Relaxed structures: ZrMo2

In ZrMo2, one Mo atom in 16 was replaced by V, Mn or Ni. All runs used one cell of 24 atoms, in which the atoms and the lattice relaxed.

V substituting for Mo in ZrMo2 (Fd-3m), 1 in 16, relaxed in PBEsol (VASP):
{"group": "R-3m", "cell": {"a": 10.627, "c": 13.026}, "sites": [["Mo", "9e", 0, 0.5, 0], ["Mo", "18g", 0, 0.2507, 0.5], ["Mo", "18h", 0.0826, 0.1652, 0.165], ["V", "3a", 0, 0, 0], ["Zr", "6c", 0, 0, 0.3751], ["Zr", "18h", 0.0007, 0.5004, 0.625]]}

V substituting for Mo in ZrMo2 (Fd-3m), 1 in 16, relaxed in r2SCAN (VASP):
{"group": "R-3m", "cell": {"a": 10.717, "c": 13.141}, "sites": [["Mo", "9e", 0, 0.5, 0], ["Mo", "18g", 0, 0.2507, 0.5], ["Mo", "18h", 0.0826, 0.1652, 0.1652], ["V", "3a", 0, 0, 0], ["Zr", "6c", 0, 0, 0.3752], ["Zr", "18h", 0.0007, 0.5004, 0.6251]]}

Mn substituting for Mo in ZrMo2 (Fd-3m), 1 in 16, relaxed in r2SCAN (VASP):
{"group": "R-3m", "cell": {"a": 10.726, "c": 13.022}, "sites": [["Mn", "3a", 0, 0, 0], ["Mo", "9e", 0, 0.5, 0], ["Mo", "18g", 0, 0.251, 0.5], ["Mo", "18h", 0.0821, 0.1643, 0.1629], ["Zr", "6c", 0, 0, 0.3735], ["Zr", "18h", 0.0005, 0.5003, 0.6251]]}

Ni substituting for Mo in ZrMo2 (Fd-3m), 1 in 16, relaxed in PBEsol (VASP):
{"group": "R-3m", "cell": {"a": 10.572, "c": 13.078}, "sites": [["Mo", "9e", 0, 0.5, 0], ["Mo", "18g", 0, 0.2516, 0.5], ["Mo", "18h", 0.0817, 0.1634, 0.1656], ["Ni", "3a", 0, 0, 0], ["Zr", "6c", 0, 0, 0.3746], ["Zr", "18h", 0.0008, 0.5004, 0.6255]]}

Ni substituting for Mo in ZrMo2 (Fd-3m), 1 in 16, relaxed in r2SCAN (VASP):
{"group": "R-3m", "cell": {"a": 10.663, "c": 13.181}, "sites": [["Mo", "9e", 0, 0.5, 0], ["Mo", "18g", 0, 0.2515, 0.5], ["Mo", "18h", 0.0816, 0.1631, 0.1661], ["Ni", "3a", 0, 0, 0], ["Zr", "6c", 0, 0, 0.3746], ["Zr", "18h", 0.0008, 0.5004, 0.6255]]}
